WTiRh6 (P-6m2)

WTiRh6 was modelled from WMoRh6 (P-6m2) by replacing Mo by Ti.

Method
The geometry is from r2SCAN (500 eV cutoff) under symmetry constraints. Values from PBEsol follow a separate relaxation.

Computing times, on virtual CPUs of a shared AMD EPYC server
Method | k-points | One run
r2SCAN | 8×8×9 | 77 s on 1 CPU
PBEsol | 8×8×9 | 49 s on 1 CPU
r2SCAN+SOC | 8×8×9 | 96 s on 2 CPUs
HSE06 | 7×7×7 | 75 s on 6 CPUs
HSE12 | 7×7×7 | 1.7 min on 6 CPUs
One run is the wall time to compute the 8-atom cell from scratch, at fixed geometry with those k-points, plus any analysis of its bands, orbitals and charges, which differs between methods.

The resistivity is only the part that phonons cause in a perfect, ordered crystal, by the Boltzmann equation with harmonic phonons and no thermal expansion. In tests, half of 74 compounds measured 1.1 to 2 times r2SCAN's value, or 1.2 to 2.1 times PBEsol's, in part from their defects. A quarter measured more, carbides often several times as much, and a few about a third less than was computed. Spin-orbit coupling is left out, and can matter with W: in tests with Ta, W, Re, Ir and Pt, leaving it out put the resistivity 4 to 36% low. The mean over directions is the inverse of the mean conductivity, and is near a polycrystal's value.

Structure
The crystal is hexagonal (P-6m2). Its primitive cell in POSCAR format:
WTiRh6
1.0
5.4432 0 0
-2.7216 4.7139 0
0 0 4.3597
Ti Rh W
1 6 1
Direct
0.3333 0.6667 0.5
0.5017 0.4983 0
0.9966 0.4983 0
0.5017 0.0034 0
0.8328 0.1672 0.5
0.3344 0.1672 0.5
0.8328 0.6656 0.5
0 0 0

Stability
At 0 K, r2SCAN finds no imaginary vibration in a supercell of 96 atoms.

Properties
Formation energy (eV/atom): r2SCAN gives −0.487, PBEsol gives −0.482
Volume per atom (Å³): r2SCAN gives 13.98, PBEsol gives 13.78
Resistivity from phonons at 300 K (mean over directions), in μΩ cm: r2SCAN gives 13.8, PBEsol gives 12.7
Bulk modulus (GPa): PBEsol gives 291

It has no band gap in r2SCAN, and the states at the Fermi level are mainly Rh d. It has none in HSE06 or HSE12 either.